Relaxed structures from a DFT study of interstitial Mo in InAs (F-43m)

They can include metastable forms and reference structures, such as a clean host or a free molecule. Learned potentials proposed many of the starting structures, and made any amorphous part.

A periodic cell (As27In27Mo, charge +3, atomic moments summing to 0.9 μB), relaxed in r2SCAN+rVV10:
55
Lattice="9.1235 0 -9.1235 0 9.1235 -9.1235 9.1235 9.1235 0" pbc="T T T"
As 13.728 13.642 -16.775
As 10.7 10.675 -16.698
As 16.734 16.721 -16.731
In 9.127 6.096 -15.193
As 10.649 7.586 -13.683
As 13.727 10.578 -13.726
As 7.624 10.661 -13.659
As 16.749 13.644 -13.71
As 13.678 16.629 -13.694
As 10.763 13.722 -13.582
In 6.271 6.101 -12.178
In 9.126 9.093 -12.186
In 12.171 11.916 -12.174
Mo 12.177 15.271 -12.159
As 13.579 13.708 -10.758
As 10.656 4.561 -10.654
As 13.693 7.583 -10.654
As 16.714 10.657 -10.672
As 10.637 16.633 -10.658
As 7.629 7.622 -10.605
As 4.594 10.643 -10.628
As 10.616 10.581 -10.616
As 7.584 13.638 -10.626
In 6.115 3.037 -9.082
In 9.139 6.052 -9.136
In 6.098 9.134 -9.109
In 12.187 9.082 -9.138
In 9.135 12.152 -9.127
In 9.077 0.138 -9.034
In 3.037 6.07 -8.938
As 7.608 4.578 -7.604
As 4.596 7.617 -7.588
As 10.62 7.612 -7.628
As 7.614 10.65 -7.605
As 13.635 10.664 -7.626
As 10.611 13.647 -7.567
In 12.182 6.064 -6.282
In 6.155 0.137 -6.171
In 3.043 3.049 -6.051
In 9.112 3.053 -6.104
In 6.07 6.054 -6.079
In 3.029 9.085 -6.079
In 9.123 9.127 -6.098
In 6.084 12.152 -6.09
As 4.559 4.56 -4.558
As 7.584 7.615 -4.607
As 10.621 10.644 -4.579
In 6.065 3.044 -3.06
In 3.048 0.135 -3.042
In 0.022 3.047 -3.027
In 3.046 6.078 -3.045
In 8.939 6.098 -3.028
In 6.089 9.092 -3.027
In 3.044 3.044 -0.036
In 6.091 6.095 -0.018

A periodic cell (As27In27Mo, charge +3, atomic moments summing to 2.5 μB), relaxed in r2SCAN+rVV10:
55
Lattice="9.1235 0 -9.1235 0 9.1235 -9.1235 9.1235 9.1235 0" pbc="T T T"
As 13.714 13.647 -16.756
As 10.698 10.653 -16.71
As 16.731 16.675 -16.732
As 10.653 7.581 -13.681
As 13.723 10.583 -13.724
As 16.75 13.651 -13.714
As 13.674 16.677 -13.693
As 7.631 10.656 -13.644
As 10.733 13.703 -13.608
In 6.248 6.079 -12.163
In 9.136 9.084 -12.177
In 12.166 11.942 -12.172
Mo 12.185 15.304 -12.151
As 10.653 4.557 -10.654
As 13.684 7.58 -10.654
As 16.711 10.65 -10.694
As 13.609 13.681 -10.732
As 10.646 16.676 -10.66
As 7.622 7.619 -10.611
As 10.614 10.582 -10.615
As 4.6 10.655 -10.616
As 7.586 13.646 -10.626
In 6.135 3.018 -9.07
In 9.141 6.061 -9.147
In 6.107 9.136 -9.105
In 12.179 9.082 -9.139
In 9.132 12.154 -9.128
In 9.039 0.122 -9.026
In 3.053 6.079 -8.961
As 7.609 4.593 -7.601
As 4.604 7.618 -7.586
As 10.608 7.616 -7.631
As 13.641 10.646 -7.621
As 7.612 10.66 -7.604
As 10.627 13.649 -7.585
In 12.166 6.079 -6.257
In 6.189 0.12 -6.175
In 9.101 3.031 -6.122
In 3.049 3.052 -6.061
In 0.026 6.079 -6.065
In 6.065 6.059 -6.064
In 3.036 9.082 -6.073
In 9.113 9.129 -6.101
In 6.086 12.155 -6.085
As 4.555 4.556 -4.556
As 7.587 7.614 -4.603
As 10.615 10.653 -4.593
In 6.069 3.054 -3.051
In 8.966 6.075 -3.051
In 3.049 0.171 -3.041
In 0.023 3.057 -3.039
In 3.044 6.074 -3.041
In 6.077 9.082 -3.036
In 3.042 3.054 -0.026
In 6.069 6.076 -0.026

A periodic cell (As27In27Mo, charge +3, atomic moments summing to 2.6 μB), relaxed in r2SCAN+rVV10:
55
Lattice="9.1235 0 -9.1235 0 9.1235 -9.1235 9.1235 9.1235 0" pbc="T T T"
In 15.015 15.046 -18.126
In 9.393 9.394 -17.993
As 16.716 16.725 -16.859
As 13.618 13.586 -16.611
As 10.849 10.789 -16.506
As 10.618 7.571 -13.666
As 7.595 10.625 -13.659
As 13.615 10.714 -13.745
As 10.743 13.588 -13.745
As 16.735 13.685 -13.655
As 13.702 16.715 -13.669
In 9.225 15.052 -12.354
In 15.061 9.198 -12.304
In 9.12 9.11 -12.154
In 6.099 6.086 -12.144
In 12.173 12.15 -12.067
As 10.506 16.723 -10.656
As 10.623 4.542 -10.634
As 7.606 7.601 -10.637
As 13.736 7.596 -10.621
As 16.741 10.483 -10.617
As 4.578 10.625 -10.64
As 10.624 10.622 -10.634
As 13.705 13.689 -10.634
As 7.627 13.782 -10.611
In 9.111 6.075 -9.132
In 6.089 9.108 -9.122
In 12.148 9.127 -9.098
In 15.183 12.125 -9.094
In 9.14 12.162 -9.099
In 12.125 15.179 -9.113
As 7.604 4.545 -7.621
As 4.568 7.571 -7.63
As 10.627 7.577 -7.614
As 7.604 10.621 -7.616
As 13.651 10.64 -7.595
As 10.649 13.658 -7.592
In 6.054 0.041 -6.092
In 3.046 3.049 -6.064
In 6.067 6.046 -6.087
In 12.162 6.142 -6.073
In 9.141 9.126 -6.094
In 6.173 12.147 -6.06
In 9.133 15.178 -6.109
In 9.043 3.059 -6.043
In 3.093 8.986 -6.025
As 4.56 4.553 -4.556
As 10.643 10.634 -4.585
As 7.609 7.595 -4.515
In 3.038 0.04 -3.07
In 6.076 3.067 -3.037
In 3.038 6.048 -3.042
In 9.147 12.119 -3.05
Mo 7.768 7.686 -1.34
In 3.071 3.058 -0.062

A periodic cell (As27In27Mo, charge +3, atomic moments summing to 2.6 μB), relaxed in r2SCAN+rVV10:
55
Lattice="9.1235 0 -9.1235 0 9.1235 -9.1235 9.1235 9.1235 0" pbc="T T T"
As 10.5 10.633 -16.755
As 13.672 13.664 -16.736
As 16.702 16.849 -16.723
In 9.123 6.107 -15.178
In 12.114 9.112 -15.201
In 15.188 12.162 -15.211
In 9.255 12.342 -15.051
In 14.986 18.085 -15.017
As 7.562 10.631 -13.804
As 10.632 7.599 -13.673
As 13.684 10.621 -13.709
As 16.717 13.662 -13.699
As 10.733 13.767 -13.574
As 13.556 16.588 -13.589
In 9.144 3.067 -12.15
In 6.155 6.08 -12.164
In 12.15 6.096 -12.159
In 9.111 9.112 -12.182
In 12.146 12.041 -12.171
In 15.183 9.117 -12.137
As 13.552 13.77 -10.773
As 10.72 16.573 -10.758
As 10.633 4.585 -10.65
As 7.577 7.622 -10.63
As 13.661 7.603 -10.648
As 4.543 10.631 -10.645
As 10.609 10.626 -10.626
As 7.568 13.66 -10.627
As 16.735 10.634 -10.52
In 15.046 12.367 -9.294
In 9.299 18.054 -9.307
In 12.133 3.063 -9.16
In 9.124 6.089 -9.14
In 15.166 6.105 -9.138
In 6.07 9.145 -9.113
In 12.178 9.121 -9.127
In 9.105 12.162 -9.12
In 3.036 6.067 -9.04
Mo 7.579 1.473 -7.619
As 7.581 4.48 -7.604
As 4.549 7.621 -7.609
As 10.613 7.628 -7.605
As 7.582 10.657 -7.606
As 13.793 10.651 -7.591
As 10.609 13.672 -7.593
In 12.127 6.071 -6.176
In 3.038 3.073 -6.051
In 6.037 6.089 -6.061
In 9.095 9.146 -6.095
As 7.583 7.626 -4.58
As 10.621 10.637 -4.57
As 4.535 4.581 -4.55
In 6.034 3.059 -3.057
In 8.997 6.062 -3.057
In 3.015 0.042 -3.042

A periodic cell (As27In27Mo, charge +2, atomic moments summing to 3.2 μB), relaxed in r2SCAN+rVV10:
55
Lattice="9.1235 0 -9.1235 0 9.1235 -9.1235 9.1235 9.1235 0" pbc="T T T"
As 10.759 10.653 -16.748
As 13.741 13.706 -16.707
As 16.806 16.705 -16.712
Mo 9.038 9.301 -15.343
As 10.62 7.614 -13.761
As 7.61 10.665 -13.655
As 13.745 10.652 -13.672
As 10.709 13.701 -13.676
As 16.727 13.653 -13.685
As 13.7 16.721 -13.704
In 6.106 6.087 -12.194
In 12.214 12.162 -12.173
In 9.147 9.124 -12.088
As 10.642 4.586 -10.7
As 7.609 7.587 -10.66
As 13.713 7.609 -10.676
As 4.593 10.639 -10.67
As 10.691 10.654 -10.66
As 16.738 10.662 -10.686
As 13.717 13.698 -10.668
As 10.704 16.718 -10.676
As 7.671 13.712 -10.643
In 6.107 3.053 -9.157
In 12.183 9.107 -9.153
In 3.081 6.085 -9.138
In 9.155 6.106 -9.148
In 6.123 9.133 -9.139
In 9.148 12.139 -9.143
As 7.614 4.584 -7.652
As 13.688 10.663 -7.671
As 10.694 13.653 -7.66
As 4.622 7.582 -7.64
As 10.668 7.605 -7.632
As 7.638 10.632 -7.624
In 9.174 3.202 -6.121
In 6.135 6.096 -6.095
In 12.18 6.105 -6.113
In 3.202 9.106 -6.082
In 9.159 9.12 -6.108
In 15.107 9.18 -6.089
In 6.123 12.135 -6.108
In 12.181 12.146 -6.113
In 9.161 15.053 -6.097
As 4.565 4.579 -4.628
As 7.649 7.603 -4.585
As 10.67 10.639 -4.595
In 3.065 0.019 -3.079
In 3.073 6.099 -3.073
In 9.163 6.107 -3.067
In 6.137 9.105 -3.061
In 9.158 12.15 -3.083
In 6.047 3.176 -2.998
In 0.09 0.069 -0.149
In 3.145 3.178 -0.097
In 6.09 6.083 -0.044

A periodic cell (As27In27Mo, charge +1, atomic moments summing to 3.9 μB), relaxed in r2SCAN+rVV10:
55
Lattice="9.1235 0 -9.1235 0 9.1235 -9.1235 9.1235 9.1235 0" pbc="T T T"
As 13.643 13.683 -16.76
As 10.613 10.639 -16.735
As 16.673 16.691 -16.729
In 18.228 15.214 -15.215
As 13.655 10.614 -13.753
As 10.612 7.572 -13.666
As 7.573 10.618 -13.693
As 16.695 13.645 -13.69
As 10.604 13.676 -13.713
As 13.645 16.711 -13.711
In 6.04 6.147 -12.155
In 9.088 9.11 -12.17
In 12.069 12.157 -12.172
In 12.147 18.222 -12.168
Mo 15.073 12.162 -12.047
As 13.657 7.588 -10.655
As 4.535 10.616 -10.657
As 10.616 10.611 -10.654
As 7.57 13.657 -10.661
As 10.6 16.705 -10.672
As 10.633 4.557 -10.631
As 7.591 7.589 -10.635
As 16.742 10.607 -10.63
As 13.585 13.757 -10.58
In 9.095 12.143 -9.156
In 9.105 6.071 -9.119
In 6.045 9.101 -9.139
In 12.146 9.111 -9.136
In 9.129 18.182 -9.08
In 6.043 3.039 -9.041
In 2.913 6.139 -9.027
As 7.591 4.559 -7.593
As 4.55 7.584 -7.593
As 10.627 7.592 -7.615
As 7.596 10.602 -7.644
As 13.646 10.614 -7.595
As 10.585 13.629 -7.582
In 6.066 12.147 -6.198
In 9.088 3.016 -6.082
In 6.056 6.057 -6.071
In 12.133 6.066 -6.097
In 2.962 9.065 -6.119
In 9.104 9.108 -6.1
In 15.179 9.108 -6.085
In 12.148 12.147 -6.071
As 4.537 4.538 -4.559
As 7.596 7.577 -4.586
As 10.634 10.601 -4.58
In 9.085 6.051 -3.051
In 6.066 9.051 -3.063
In 0.065 3.015 -3.042
In 6.056 3.012 -3.05
In 3.027 6.059 -3.041
In 3.024 3.012 -0.015
In 6.055 6.061 -0.03

A periodic cell (As64In64Mo, charge +1, atomic moments summing to 3.8 μB), relaxed in r2SCAN+rVV10:
129
Lattice="-12.1647 0 12.1647 0 12.1647 12.1647 -12.1647 12.1647 0" pbc="T T T"
In -3.041 3.043 0.005
In -0.055 0.063 0.056
In -6.026 6.033 0.055
In -9.125 9.128 0.087
In -3.04 0.009 3.041
In -6.075 3.045 3.04
In -0.005 3.045 3.043
In -3.04 6.078 3.041
In -9.12 6.084 3.057
In -12.167 9.129 3.06
In -6.079 9.124 3.059
In -9.124 12.17 3.06
As -4.562 4.564 4.562
As -7.603 7.606 4.569
As -10.641 10.644 4.57
As -13.684 13.687 4.563
In -6.025 0.064 6.025
In -0.052 6.036 6.029
In -3.038 3.046 6.076
In -9.122 3.065 6.077
In -12.162 6.09 6.085
In -6.082 6.084 6.083
In -15.188 9.129 6.08
In -9.123 9.125 6.089
In -3.057 9.124 6.081
In -12.165 12.166 6.082
In -6.085 12.163 6.085
In -9.126 15.191 6.081
As -7.605 4.57 7.605
As -10.643 7.605 7.603
As -4.568 7.606 7.604
As -13.677 10.644 7.605
As -7.603 10.645 7.603
As -16.714 13.7 7.621
As -10.642 13.678 7.604
As -13.691 16.721 7.619
In -9.122 0.106 9.123
In -12.17 3.066 9.124
In -6.076 3.066 9.123
In -15.191 6.084 9.126
In -9.123 6.091 9.123
In -3.055 6.085 9.12
In -18.163 9.129 9.119
In -12.158 9.125 9.124
In -6.088 9.125 9.123
In -0.081 9.131 9.127
In -15.187 12.17 9.121
In -9.123 12.16 9.123
In -3.059 12.169 9.124
In -12.165 15.191 9.12
In -6.081 15.19 9.126
In -9.121 18.171 9.123
As -10.642 4.571 10.642
As -13.678 7.606 10.642
As -7.603 7.605 10.643
As -10.643 10.646 10.643
As -4.569 10.644 10.641
As -7.604 13.679 10.643
As -16.706 10.662 10.658
As -19.747 13.713 10.663
As -13.683 13.688 10.651
As -16.722 16.734 10.652
As -10.656 16.71 10.656
As -13.701 19.757 10.659
In -9.124 3.065 12.169
In -12.165 6.085 12.164
In -6.085 6.09 12.161
In -15.189 9.124 12.166
In -9.123 9.126 12.157
In -3.057 9.129 12.165
In -18.24 12.172 12.171
In -12.161 12.164 12.16
In -6.082 12.166 12.164
In -15.204 15.209 12.165
In -9.121 15.192 12.165
In -12.167 18.245 12.168
As -13.684 4.563 13.684
As -16.714 7.622 13.697
As -10.643 7.606 13.677
As -7.605 10.645 13.677
As -19.751 10.663 13.706
As -13.685 10.654 13.684
As -22.789 13.699 13.696
As -16.723 13.69 13.687
As -10.652 13.688 13.682
As -4.562 13.686 13.684
As -19.758 16.732 13.687
As -13.685 16.729 13.685
As -7.618 16.72 13.693
As -16.725 19.763 13.684
As -10.66 19.756 13.705
As -13.693 22.794 13.694
In -9.126 6.084 15.189
In -12.166 9.124 15.187
In -6.079 9.129 15.186
In -15.206 12.167 15.205
In -9.121 12.171 15.185
In -18.246 15.208 15.206
In -12.165 15.21 15.204
In -15.205 18.249 15.204
As -13.695 7.622 16.715
As -16.726 10.654 16.727
As -10.659 10.664 16.704
As -19.759 13.688 16.728
As -13.688 13.691 16.722
As -7.621 13.699 16.715
As -22.791 16.72 16.718
As -16.725 16.728 16.724
As -10.653 16.732 16.724
As -19.75 19.756 16.705
As -13.685 19.763 16.726
As -16.717 22.794 16.717
In -9.118 9.13 18.158
In -12.171 12.174 18.238
In -15.207 15.209 18.245
In -18.242 18.243 18.241
As -10.663 13.713 19.748
As -22.84 19.741 19.731
As -19.733 22.859 19.729
As -13.703 10.663 19.752
As -16.727 13.688 19.759
As -19.753 16.709 19.753
As -13.688 16.733 19.758
As -16.708 19.756 19.751
Mo -21.282 21.304 21.29
As -13.695 13.698 22.789
As -16.718 16.719 22.792
As -19.731 19.737 22.846
As -22.841 22.858 22.845

A periodic cell (As64In64Mo, charge +2, atomic moments summing to 3.2 μB), relaxed in r2SCAN+rVV10:
129
Lattice="-12.1647 0 12.1647 0 12.1647 12.1647 -12.1647 12.1647 0" pbc="T T T"
In -3.057 3.061 0.005
In -6.054 6.062 0.023
In -0.075 0.136 0.074
In -9.136 9.14 0.126
In -3.039 0.017 3.04
In -6.075 3.062 3.024
In -3.04 6.075 3.041
In -0.005 3.061 3.057
In -9.122 6.077 3.062
In -12.167 9.134 3.055
In -6.075 9.112 3.064
In -9.126 12.159 3.062
As -4.564 4.565 4.564
As -7.607 7.602 4.568
As -10.644 10.641 4.569
As -13.681 13.688 4.565
In -6.001 0.139 6
In -9.128 3.08 6.08
In -3.023 3.062 6.076
In -12.168 6.102 6.08
In -6.082 6.087 6.083
In -0.018 6.066 6.058
In -15.193 9.133 6.082
In -9.123 9.123 6.09
In -3.062 9.112 6.075
In -12.164 12.163 6.083
In -6.085 12.155 6.086
In -9.126 15.171 6.072
As -7.606 4.575 7.606
As -10.645 7.606 7.602
As -4.567 7.603 7.607
As -13.678 10.641 7.603
As -7.603 10.641 7.603
As -16.703 13.717 7.636
As -10.642 13.672 7.604
As -13.673 16.734 7.622
In -9.118 0.151 9.121
In -12.17 3.08 9.121
In -6.079 3.081 9.127
In -15.185 6.076 9.126
In -9.124 6.098 9.124
In -3.061 6.077 9.121
In -18.125 9.14 9.106
In -12.158 9.123 9.124
In -6.089 9.123 9.123
In -0.123 9.134 9.132
In -15.185 12.157 9.123
In -9.123 12.151 9.123
In -3.06 12.159 9.125
In -12.175 15.172 9.12
In -6.072 15.171 9.126
In -9.124 18.083 9.119
As -10.641 4.575 10.642
As -13.678 7.602 10.64
As -7.602 7.606 10.645
As -10.644 10.641 10.644
As -4.567 10.641 10.643
As -7.604 13.672 10.642
As -16.703 10.657 10.669
As -19.743 13.718 10.67
As -13.691 13.676 10.654
As -16.724 16.734 10.662
As -10.673 16.68 10.672
As -13.709 19.744 10.666
In -9.122 3.08 12.17
In -12.164 6.086 12.165
In -6.079 6.102 12.168
In -15.184 9.111 12.171
In -9.124 9.123 12.158
In -3.054 9.135 12.166
In -18.239 12.167 12.174
In -12.162 12.155 12.162
In -6.082 12.163 12.164
In -15.206 15.203 12.168
In -9.121 15.172 12.173
In -12.172 18.233 12.172
As -13.683 4.564 13.683
As -16.724 7.612 13.688
As -10.64 7.602 13.679
As -13.686 10.646 13.685
As -7.602 10.641 13.678
As -19.742 10.659 13.712
As -22.778 13.716 13.709
As -16.723 13.684 13.689
As -10.655 13.677 13.69
As -4.565 13.687 13.681
As -19.748 16.733 13.687
As -13.69 16.721 13.69
As -7.624 16.733 13.674
As -10.666 19.744 13.71
As -16.718 19.774 13.692
As -13.679 22.81 13.68
In -9.126 6.075 15.185
In -12.172 9.112 15.184
In -6.081 9.133 15.192
In -15.206 12.16 15.206
In -9.123 12.157 15.184
In -18.244 15.202 15.206
In -12.168 15.202 15.206
In -15.206 18.246 15.206
As -13.686 7.612 16.725
As -16.726 10.646 16.726
As -10.668 10.657 16.702
As -19.756 13.676 16.721
As -13.688 13.684 16.723
As -7.636 13.717 16.702
As -22.788 16.731 16.735
As -16.721 16.721 16.721
As -10.662 16.733 16.724
As -19.745 19.742 16.701
As -13.693 19.774 16.719
As -16.729 22.808 16.729
In -9.108 9.136 18.124
In -12.173 12.167 18.239
In -15.206 15.202 18.244
In -18.24 18.232 18.239
As -13.71 10.658 19.742
As -10.669 13.716 19.745
As -19.737 16.677 19.736
As -13.687 16.733 19.749
As -16.703 19.742 19.746
As -19.732 22.822 19.727
As -16.72 13.675 19.757
As -22.767 19.772 19.809
Mo -21.275 21.452 21.304
As -13.709 13.717 22.777
As -16.734 16.73 22.787
As -19.81 19.764 22.771
As -22.852 22.816 22.847

A periodic cell (As64In64Mo, charge +1, atomic moments summing to 3.9 μB), relaxed in r2SCAN+rVV10:
129
Lattice="-12.1647 0 12.1647 0 12.1647 12.1647 -12.1647 12.1647 0" pbc="T T T"
In -3.042 3.044 0.003
In -0.056 0.063 0.057
In -6.026 6.031 0.055
In -9.123 9.13 0.079
In -3.041 0.007 3.041
In -6.078 3.045 3.039
In -0.003 3.045 3.043
In -3.04 6.082 3.041
In -9.121 6.086 3.052
In -12.165 9.128 3.052
In -6.081 9.125 3.054
In -9.123 12.168 3.053
As -4.56 4.563 4.561
As -7.602 7.605 4.565
As -10.643 10.646 4.564
As -13.684 13.687 4.562
In -6.024 0.063 6.024
In -0.052 6.033 6.029
In -3.038 3.046 6.079
In -9.123 3.059 6.08
In -12.164 6.087 6.082
In -6.08 6.084 6.081
In -15.195 9.128 6.082
In -9.123 9.125 6.085
In -3.052 9.125 6.081
In -12.165 12.167 6.082
In -6.083 12.166 6.083
In -9.124 15.197 6.082
As -7.602 4.568 7.602
As -10.644 7.604 7.602
As -4.564 7.605 7.602
As -13.682 10.646 7.602
As -7.602 10.646 7.602
As -16.715 13.699 7.616
As -10.643 13.684 7.602
As -13.691 16.723 7.615
In -9.123 0.091 9.122
In -12.167 3.058 9.123
In -6.079 3.059 9.123
In -15.196 6.086 9.124
In -9.123 6.088 9.123
In -3.05 6.087 9.122
In -18.168 9.131 9.122
In -12.162 9.125 9.123
In -6.085 9.126 9.123
In -0.075 9.132 9.124
In -15.193 12.169 9.123
In -9.123 12.163 9.123
In -3.052 12.168 9.123
In -12.164 15.198 9.122
In -6.082 15.197 9.124
In -9.122 18.174 9.123
As -10.644 4.567 10.644
As -13.682 7.604 10.644
As -7.602 7.604 10.644
As -10.645 10.646 10.644
As -4.563 10.647 10.643
As -13.684 13.688 10.646
As -7.602 13.684 10.643
As -16.723 16.732 10.647
As -16.711 10.661 10.658
As -19.752 13.706 10.658
As -10.656 16.717 10.656
As -13.695 19.76 10.655
In -9.123 3.058 12.166
In -12.166 6.083 12.166
In -6.082 6.088 12.164
In -15.193 9.126 12.165
In -9.123 9.126 12.161
In -3.05 9.128 12.164
In -18.242 12.172 12.169
In -12.163 12.167 12.163
In -6.081 12.167 12.165
In -15.205 15.208 12.165
In -9.122 15.198 12.163
In -12.168 18.246 12.168
As -13.686 4.563 13.686
As -16.717 7.619 13.693
As -10.644 7.605 13.681
As -7.603 10.646 13.682
As -19.752 10.66 13.7
As -13.685 10.65 13.684
As -22.795 13.698 13.695
As -16.724 13.69 13.687
As -10.646 13.689 13.683
As -4.561 13.687 13.684
As -19.763 16.731 13.685
As -13.687 16.727 13.686
As -7.615 16.722 13.692
As -16.725 19.77 13.685
As -10.656 19.758 13.697
As -13.693 22.8 13.693
In -9.124 6.086 15.194
In -12.165 9.126 15.193
In -6.081 9.128 15.194
In -15.206 12.168 15.205
In -9.123 12.17 15.192
In -18.247 15.208 15.206
In -12.165 15.209 15.205
In -15.206 18.25 15.206
As -13.692 7.619 16.718
As -16.726 10.65 16.726
As -10.658 10.662 16.71
As -19.764 13.688 16.727
As -13.687 13.691 16.723
As -7.616 13.698 16.716
As -22.795 16.722 16.719
As -16.724 16.726 16.723
As -10.647 16.731 16.724
As -19.754 19.758 16.712
As -13.685 19.769 16.726
As -16.717 22.8 16.718
In -9.121 9.132 18.166
In -12.169 12.173 18.241
In -15.206 15.208 18.247
In -18.242 18.245 18.241
As -22.839 19.74 19.732
As -19.731 22.854 19.729
As -13.698 10.66 19.752
As -16.727 13.688 19.764
As -10.659 13.706 19.752
As -19.754 16.716 19.754
As -13.687 16.731 19.763
As -16.714 19.758 19.754
Mo -21.283 21.303 21.291
As -13.694 13.698 22.795
As -16.719 16.721 22.795
As -19.731 19.736 22.843
As -22.842 22.854 22.845

A periodic cell (As64In64Mo, charge +3, atomic moments summing to 2.5 μB), relaxed in r2SCAN+rVV10:
129
Lattice="-12.1647 0 12.1647 0 12.1647 12.1647 -12.1647 12.1647 0" pbc="T T T"
In -3.049 3.05 0.012
In -0.091 0.108 0.092
In -6.02 6.039 0.062
In -9.134 9.134 0.181
In -3.038 0.01 3.043
In -6.068 3.049 3.033
In -3.04 6.063 3.042
In -0.008 3.049 3.052
In -9.117 6.074 3.079
In -12.166 9.129 3.077
In -6.078 9.12 3.083
In -9.128 12.167 3.081
As -4.565 4.564 4.57
As -7.606 7.604 4.577
As -10.641 10.64 4.577
As -13.68 13.682 4.567
In -5.988 0.108 5.989
In -0.063 6.035 6.016
In -3.029 3.05 6.074
In -9.118 3.077 6.083
In -12.159 6.092 6.089
In -6.084 6.086 6.088
In -15.171 9.129 6.081
In -9.123 9.123 6.099
In -3.08 9.122 6.08
In -12.162 12.162 6.085
In -6.093 12.166 6.095
In -9.132 15.175 6.082
As -7.605 4.575 7.608
As -10.643 7.603 7.604
As -4.573 7.605 7.608
As -13.67 10.64 7.606
As -7.602 10.642 7.605
As -16.711 13.699 7.635
As -10.64 13.67 7.606
As -13.68 16.733 7.63
In -9.123 0.176 9.124
In -12.166 3.078 9.13
In -6.08 3.077 9.12
In -15.17 6.073 9.131
In -9.123 6.098 9.125
In -3.075 6.075 9.12
In -18.067 9.133 9.112
In -12.149 9.123 9.124
In -6.096 9.123 9.125
In -0.179 9.131 9.132
In -9.122 12.148 9.124
In -15.167 12.165 9.119
In -3.079 12.167 9.13
In -12.164 15.175 9.115
In -6.079 15.175 9.135
In -9.124 18.078 9.121
As -10.639 4.575 10.642
As -13.671 7.605 10.641
As -7.602 7.604 10.644
As -10.642 10.643 10.644
As -4.574 10.639 10.643
As -7.604 13.669 10.642
As -16.687 10.674 10.675
As -19.738 13.722 10.675
As -13.683 13.69 10.651
As -16.728 16.726 10.659
As -10.671 16.689 10.674
As -13.724 19.736 10.677
In -9.128 3.077 12.168
In -12.161 6.086 12.162
In -6.086 6.093 12.16
In -15.166 9.12 12.17
In -9.123 9.123 12.15
In -3.073 9.131 12.169
In -18.234 12.178 12.179
In -12.153 12.166 12.153
In -6.082 12.162 12.164
In -15.203 15.206 12.166
In -9.112 15.175 12.167
In -12.173 18.235 12.176
As -13.678 4.564 13.682
As -16.717 7.634 13.695
As -10.639 7.605 13.673
As -7.603 10.64 13.671
As -19.737 10.675 13.726
As -13.681 10.665 13.68
As -22.777 13.698 13.7
As -16.72 13.693 13.691
As -10.651 13.69 13.683
As -4.563 13.68 13.684
As -19.752 16.726 13.682
As -13.689 16.723 13.69
As -7.626 16.731 13.685
As -10.673 19.735 13.727
As -16.723 19.758 13.686
As -13.685 22.784 13.69
In -9.127 6.074 15.17
In -12.168 9.122 15.165
In -6.077 9.13 15.172
In -15.206 12.167 15.206
In -9.117 12.166 15.167
In -18.245 15.206 15.208
In -12.165 15.207 15.205
In -15.205 18.245 15.206
As -13.692 7.637 16.718
As -16.73 10.664 16.732
As -10.674 10.675 16.688
As -19.759 13.69 16.729
As -13.692 13.694 16.719
As -7.633 13.699 16.713
As -22.782 16.732 16.729
As -16.721 16.722 16.721
As -10.658 16.725 16.73
As -19.735 19.735 16.685
As -13.686 19.758 16.726
As -16.721 22.784 16.724
In -9.114 9.13 18.066
In -12.179 12.18 18.233
In -15.207 15.207 18.247
In -18.236 18.235 18.237
As -13.723 10.676 19.738
As -10.674 13.721 19.739
As -19.737 16.689 19.739
As -16.685 19.734 19.738
As -16.727 13.689 19.761
As -13.682 16.726 19.755
As -22.764 19.814 19.813
As -19.79 22.779 19.791
Mo -21.285 21.333 21.291
As -13.698 13.699 22.779
As -16.728 16.731 22.787
As -19.811 19.812 22.767
As -22.787 22.778 22.788
